Relaxed structures: CaSnS2

The crystal structure of CaSnS2 was changed from P21/m to Pmn21 or P4/mmm. The composition was held, and the atoms and the lattice relaxed within each structure's symmetry.

CaSnS2 (P4/nmm), started as P21/m, relaxed in PBEsol (VASP):
{"group": "P4/nmm", "origin": 2, "cell": {"a": 4.029, "c": 11.474}, "sites": [["Ca", "2c", 0.25, 0.25, 0.3757], ["S", "2c", 0.25, 0.25, 0.1325], ["S", "2c", 0.25, 0.25, 0.6228], ["Sn", "2c", 0.25, 0.25, 0.8709]]}

CaSnS2 (P4/nmm), started as P21/m, relaxed in r2SCAN (VASP):
{"group": "P4/nmm", "origin": 2, "cell": {"a": 4.074, "c": 11.625}, "sites": [["Ca", "2c", 0.25, 0.25, 0.376], ["S", "2c", 0.25, 0.25, 0.1353], ["S", "2c", 0.25, 0.25, 0.6229], ["Sn", "2c", 0.25, 0.25, 0.869]]}

CaSnS2 (P4/nmm), started as P21/m, relaxed in rMS-RPBEl (VASP):
{"group": "P4/nmm", "origin": 2, "cell": {"a": 4.111, "c": 11.758}, "sites": [["Ca", "2c", 0.25, 0.25, 0.3744], ["S", "2c", 0.25, 0.25, 0.1338], ["S", "2c", 0.25, 0.25, 0.6229], ["Sn", "2c", 0.25, 0.25, 0.8678]]}

CaSnS2 (P4/nmm), started as P21/m, relaxed in vdW-DF-cx (SIESTA):
{"group": "P4/nmm", "origin": 2, "cell": {"a": 4.069, "c": 11.568}, "sites": [["Ca", "2c", 0.25, 0.25, 0.3758], ["S", "2c", 0.25, 0.25, 0.1329], ["S", "2c", 0.25, 0.25, 0.622], ["Sn", "2c", 0.25, 0.25, 0.8717]]}

CaSnS2 (P4/mmm), relaxed in PBEsol (VASP):
{"group": "P4/mmm", "cell": {"a": 4.03, "c": 5.696}, "sites": [["Ca", "1a", 0, 0, 0], ["S", "1b", 0, 0, 0.5], ["S", "1c", 0.5, 0.5, 0], ["Sn", "1d", 0.5, 0.5, 0.5]]}

CaSnS2 (P4/mmm), relaxed in rMS-RPBEl (VASP):
{"group": "P4/mmm", "cell": {"a": 4.113, "c": 5.811}, "sites": [["Ca", "1a", 0, 0, 0], ["S", "1b", 0, 0, 0.5], ["S", "1c", 0.5, 0.5, 0], ["Sn", "1d", 0.5, 0.5, 0.5]]}

CaSnS2 (P4/mmm), relaxed in vdW-DF-cx (SIESTA):
{"group": "P4/mmm", "cell": {"a": 4.069, "c": 5.75}, "sites": [["Ca", "1a", 0, 0, 0], ["S", "1b", 0, 0, 0.5], ["S", "1c", 0.5, 0.5, 0], ["Sn", "1d", 0.5, 0.5, 0.5]]}
